Relaxed structures: InGa2BSb4

Biaxial strain was applied to InGa2BSb4 in the (001) plane. Positive strain is tensile. Indices refer to the conventional cell of the ordered crystal (Pm). The atoms and the rest of the lattice relaxed, so that the only stress is the imposed one.

InGa2BSb4 (Pm), relaxed in r2SCAN+D4:
{"group": "Pm", "cell": {"a": 7.374, "b": 4.218, "c": 7.439, "beta": 110.17}, "sites": [["B", "1a", 0.4971, 0, 0.5012], ["Ga", "1a", 0.9986, 0, 0.0009], ["Ga", "1b", 0.0005, 0.5, 0.5007], ["In", "1b", 0.5059, 0.5, 0.0052], ["Sb", "1a", 0.1516, 0, 0.3843], ["Sb", "1a", 0.6208, 0, 0.8336], ["Sb", "1b", 0.114, 0.5, 0.8713], ["Sb", "1b", 0.6116, 0.5, 0.4028]]}

InGa2BSb4 (Pm), +1% biaxial strain in the (001) plane, relaxed in r2SCAN:
{"group": "Pm", "cell": {"a": 7.444, "b": 4.281, "c": 7.481, "beta": 110.47}, "sites": [["B", "1a", 0.5022, 0, 0.4968], ["Ga", "1a", 0.9995, 0, 0.9993], ["Ga", "1b", 0.4992, 0.5, 0], ["In", "1b", 0.0028, 0.5, 0.5043], ["Sb", "1a", 0.3854, 0, 0.1522], ["Sb", "1a", 0.8359, 0, 0.622], ["Sb", "1b", 0.4032, 0.5, 0.6113], ["Sb", "1b", 0.8719, 0.5, 0.1141]]}

InGa2BSb4 (Pm), +1% biaxial strain in the (001) plane, relaxed in PBEsol:
{"group": "Pm", "cell": {"a": 7.406, "b": 4.251, "c": 7.439, "beta": 110.45}, "sites": [["B", "1a", 0.5009, 0, 0.4966], ["Ga", "1a", 0.0006, 0, 0.9992], ["Ga", "1b", 0.4984, 0.5, 0.9992], ["In", "1b", 0.0037, 0.5, 0.5051], ["Sb", "1a", 0.3862, 0, 0.154], ["Sb", "1a", 0.834, 0, 0.6215], ["Sb", "1b", 0.4044, 0.5, 0.6099], ["Sb", "1b", 0.8718, 0.5, 0.1145]]}

InGa2BSb4 (Pm), +1% biaxial strain in the (001) plane, relaxed in HSE06:
{"group": "Pm", "cell": {"a": 7.436, "b": 4.272, "c": 7.468, "beta": 110.42}, "sites": [["B", "1a", 0.5021, 0, 0.4973], ["Ga", "1a", 0.0002, 0, 0.9988], ["Ga", "1b", 0.4997, 0.5, 0.0007], ["In", "1b", 0.0018, 0.5, 0.5034], ["Sb", "1a", 0.3861, 0, 0.1541], ["Sb", "1a", 0.8351, 0, 0.6211], ["Sb", "1b", 0.4027, 0.5, 0.6107], ["Sb", "1b", 0.8723, 0.5, 0.1138]]}

InGa2BSb4 (Pm), +2% biaxial strain in the (001) plane, relaxed in r2SCAN:
{"group": "Pm", "cell": {"a": 7.422, "b": 4.323, "c": 7.555, "beta": 110.75}, "sites": [["B", "1a", 0.5024, 0, 0.497], ["Ga", "1a", 0.9989, 0, 0.9993], ["Ga", "1b", 0.498, 0.5, 0], ["In", "1b", 0.0004, 0.5, 0.5026], ["Sb", "1a", 0.3866, 0, 0.1532], ["Sb", "1a", 0.8375, 0, 0.6226], ["Sb", "1b", 0.4033, 0.5, 0.6115], ["Sb", "1b", 0.8728, 0.5, 0.1138]]}

InGa2BSb4 (Pm), +2% biaxial strain in the (001) plane, relaxed in PBEsol:
{"group": "Pm", "cell": {"a": 7.38, "b": 4.293, "c": 7.513, "beta": 110.74}, "sites": [["B", "1a", 0.5009, 0, 0.4965], ["Ga", "1a", 0.9998, 0, 0.9992], ["Ga", "1b", 0.4972, 0.5, 0.9992], ["In", "1b", 0.0012, 0.5, 0.5035], ["Sb", "1a", 0.3875, 0, 0.155], ["Sb", "1a", 0.8357, 0, 0.6222], ["Sb", "1b", 0.4047, 0.5, 0.61], ["Sb", "1b", 0.8729, 0.5, 0.1143]]}

InGa2BSb4 (Pm), +2% biaxial strain in the (001) plane, relaxed in HSE06:
{"group": "Pm", "cell": {"a": 7.415, "b": 4.314, "c": 7.542, "beta": 110.7}, "sites": [["B", "1a", 0.5023, 0, 0.497], ["Ga", "1a", 0.9991, 0, 0.999], ["Ga", "1b", 0.4986, 0.5, 0.0005], ["In", "1b", 0.9999, 0.5, 0.5023], ["Sb", "1a", 0.387, 0, 0.1547], ["Sb", "1a", 0.8368, 0, 0.6218], ["Sb", "1b", 0.4031, 0.5, 0.6106], ["Sb", "1b", 0.8732, 0.5, 0.1141]]}

InGa2BSb4 (Pm), +3% biaxial strain in the (001) plane, relaxed in r2SCAN:
{"group": "Pm", "cell": {"a": 7.402, "b": 4.366, "c": 7.629, "beta": 111.03}, "sites": [["B", "1a", 0.5027, 0, 0.4967], ["Ga", "1a", 0.9979, 0, 0.9994], ["Ga", "1b", 0.4967, 0.5, 0.9999], ["In", "1b", 0.9986, 0.5, 0.5015], ["Sb", "1a", 0.3874, 0, 0.1539], ["Sb", "1a", 0.8392, 0, 0.6232], ["Sb", "1b", 0.4038, 0.5, 0.6115], ["Sb", "1b", 0.8737, 0.5, 0.114]]}

InGa2BSb4 (Pm), +3% biaxial strain in the (001) plane, relaxed in PBEsol:
{"group": "Pm", "cell": {"a": 7.357, "b": 4.335, "c": 7.586, "beta": 111.04}, "sites": [["B", "1a", 0.5011, 0, 0.4962], ["Ga", "1a", 0.9986, 0, 0.9993], ["Ga", "1b", 0.4958, 0.5, 0.9991], ["In", "1b", 0.9993, 0.5, 0.5024], ["Sb", "1a", 0.3885, 0, 0.1558], ["Sb", "1a", 0.8375, 0, 0.6228], ["Sb", "1b", 0.4053, 0.5, 0.61], ["Sb", "1b", 0.8739, 0.5, 0.1145]]}

InGa2BSb4 (Pm), +3% biaxial strain in the (001) plane, relaxed in r2SCAN+D4:
{"group": "Pm", "cell": {"a": 7.372, "b": 4.345, "c": 7.596, "beta": 111.03}, "sites": [["B", "1a", 0.5023, 0, 0.4968], ["Ga", "1a", 0.9982, 0, 0.9994], ["Ga", "1b", 0.4966, 0.5, 0.9995], ["In", "1b", 0.9988, 0.5, 0.5017], ["Sb", "1a", 0.3875, 0, 0.1538], ["Sb", "1a", 0.8391, 0, 0.6233], ["Sb", "1b", 0.4039, 0.5, 0.6114], ["Sb", "1b", 0.8737, 0.5, 0.114]]}

InGa2BSb4 (Pm), +3% biaxial strain in the (001) plane, relaxed in HSE06:
{"group": "Pm", "cell": {"a": 7.395, "b": 4.356, "c": 7.616, "beta": 110.99}, "sites": [["B", "1a", 0.5025, 0, 0.4967], ["Ga", "1a", 0.998, 0, 0.999], ["Ga", "1b", 0.4974, 0.5, 0.0006], ["In", "1b", 0.9982, 0.5, 0.5012], ["Sb", "1a", 0.3878, 0, 0.1553], ["Sb", "1a", 0.8383, 0, 0.6223], ["Sb", "1b", 0.4036, 0.5, 0.6107], ["Sb", "1b", 0.8742, 0.5, 0.1142]]}

InGa2BSb4 (Pm), +3% biaxial strain in the (001) plane, other dimensions held, relaxed in r2SCAN:
{"group": "Pm", "cell": {"a": 7.493, "b": 4.366, "c": 7.629, "beta": 110.72}, "sites": [["B", "1a", 0.5032, 0, 0.4968], ["Ga", "1a", 0.9983, 0, 0.9992], ["Ga", "1b", 0.4989, 0.5, 0.0009], ["In", "1b", 0.9999, 0.5, 0.502], ["Sb", "1a", 0.3865, 0, 0.1534], ["Sb", "1a", 0.8375, 0, 0.6221], ["Sb", "1b", 0.4029, 0.5, 0.6117], ["Sb", "1b", 0.8729, 0.5, 0.1139]]}

InGa2BSb4 (Pm), +3% biaxial strain in the (001) plane, other dimensions held, relaxed in PBEsol:
{"group": "Pm", "cell": {"a": 7.459, "b": 4.335, "c": 7.586, "beta": 110.69}, "sites": [["B", "1a", 0.5021, 0, 0.4965], ["Ga", "1a", 0.9991, 0, 0.9992], ["Ga", "1b", 0.498, 0.5, 0.0002], ["In", "1b", 0.0008, 0.5, 0.5027], ["Sb", "1a", 0.3872, 0, 0.1554], ["Sb", "1a", 0.8358, 0, 0.6217], ["Sb", "1b", 0.4043, 0.5, 0.6102], ["Sb", "1b", 0.8727, 0.5, 0.1142]]}

InGa2BSb4 (Pm), +3% biaxial strain in the (001) plane, other dimensions held, relaxed in HSE06:
{"group": "Pm", "cell": {"a": 7.485, "b": 4.356, "c": 7.616, "beta": 110.7}, "sites": [["B", "1a", 0.5032, 0, 0.4968], ["Ga", "1a", 0.9984, 0, 0.999], ["Ga", "1b", 0.4994, 0.5, 0.0014], ["In", "1b", 0.9994, 0.5, 0.5017], ["Sb", "1a", 0.3868, 0, 0.1548], ["Sb", "1a", 0.8368, 0, 0.6214], ["Sb", "1b", 0.4028, 0.5, 0.6108], ["Sb", "1b", 0.8733, 0.5, 0.1141]]}
